CaCu2SiSe3Te (Ama2)

This crystal was built from MgCu2SiSe3Te (Cm) by replacing Mg by Ca, then rearranging the Se and Te atoms into a pattern of space group Cc.

PBEsol: plane-wave DFT (Quantum ESPRESSO), gave the structure
HSE06: hybrid DFT (VASP), at the PBEsol geometry
PET-MAD-S 1.6: machine-learned potential, relaxed for itself

Computing times, on virtual CPUs of a shared Intel Xeon server
Method | k-points | One run
PBEsol (Quantum ESPRESSO) | 4×4×3 | 3 min on 8 CPUs
r2SCAN (GPAW) | 4×4×3 | not given
rMS-RPBEl (VASP) | 4×4×3 | not given
B1WC (VASP) | 2×2×2 | not given
HSE06 (VASP) | 2×2×2 | not given
PET-MAD-S 1.6 | n/a | under 1 s on 1 CPU
One run is the wall time to compute the 16-atom cell from scratch, at fixed geometry with those k-points, plus any analysis of its bands, orbitals and charges, which differs between methods.

An atom moved by 1.6 Å as the cell relaxed, so its bonds may not be those that it was built with. Spin-orbit coupling is left out of the properties listed below, though the crystal holds Te.

Property | PBEsol | HSE06 | PET-MAD-S 1.6
Band gap (eV) | 0.85 | 1.98 | n/a
Formation energy (eV/atom) | −0.579 | n/a | −0.722
Volume per atom (Å³) | 23.59 | n/a | 24.29
Bulk modulus (GPa) | n/a | n/a | 50

In PBEsol the gap is direct in this ordered cell; the valence edge is mainly Te p, Se p and Cu d.

At 0 K, PET-MAD-S 1.6 finds no imaginary vibration in a supercell of 64 atoms. In PBEsol another ordering, of space group Cm, lies 14 meV/atom lower.

The crystal is orthorhombic (Ama2). Its primitive cell in extended XYZ format, in Å:
16
Lattice="0.051 -4.1773 5.072 0.051 4.1773 5.072 -8.9053 0 0.0895" pbc="T T T"
Ca -6.655 0.525 3.14
Ca -2.151 -0.525 8.167
Si -2.209 -0.05 2.419
Si -6.611 0.05 7.536
Cu 0.043 -2.089 4.993
Cu -4.411 2.089 4.868
Cu 0.041 2.089 4.823
Cu -4.409 -2.089 5.038
Se -4.025 -0.045 3.813
Se -8.427 0.045 8.929
Se -6.626 -1.728 6.074
Se -2.173 -2.449 6.029
Se -0.366 -0.045 3.776
Se -4.768 0.045 8.893
Te -2.172 2.025 6.162
Te -6.624 2.152 6.207